Relaxed structures: LiFeS2

Biaxial strain was applied to LiFeS2 in the (001) plane. Positive strain is tensile. The atoms and the rest of the lattice relaxed, so that the only stress is the imposed one.

LiFeS2 (C2/m), -1.5% biaxial strain in the (001) plane, spin-polarized, relaxed in PBEsol (VASP):
{"group": "C2/m", "cell": {"a": 5.747, "b": 3.332, "c": 5.652, "beta": 90.09}, "sites": [["Fe", "2a", 0, 0, 0], ["Li", "2c", 0, 0, 0.5], ["S", "4i", 0.1656, 0.5, 0.209]]}

LiFeS2 (C2/m), +1.5% biaxial strain in the (001) plane, spin-polarized, relaxed in PBEsol (VASP):
{"group": "C2/m", "cell": {"a": 5.922, "b": 3.433, "c": 5.507, "beta": 90.11}, "sites": [["Fe", "2a", 0, 0, 0], ["Li", "2c", 0, 0, 0.5], ["S", "4i", 0.1656, 0.5, 0.2064]]}

LiFeS2 (C2/m), +3% biaxial strain in the (001) plane, spin-polarized, relaxed in PBEsol (VASP):
{"group": "C2/m", "cell": {"a": 6.01, "b": 3.484, "c": 5.449, "beta": 90.12}, "sites": [["Fe", "2a", 0, 0, 0], ["Li", "2c", 0, 0, 0.5], ["S", "4i", 0.1656, 0.5, 0.2048]]}

LiFeS2 (C2/m), +3% biaxial strain in the (001) plane, other dimensions held, spin-polarized, relaxed in PBEsol (VASP):
{"group": "C2/m", "cell": {"a": 6.01, "b": 3.484, "c": 5.575, "beta": 90.1}, "sites": [["Fe", "2a", 0, 0, 0], ["Li", "2c", 0, 0, 0.5], ["S", "4i", 0.1655, 0.5, 0.2021]]}
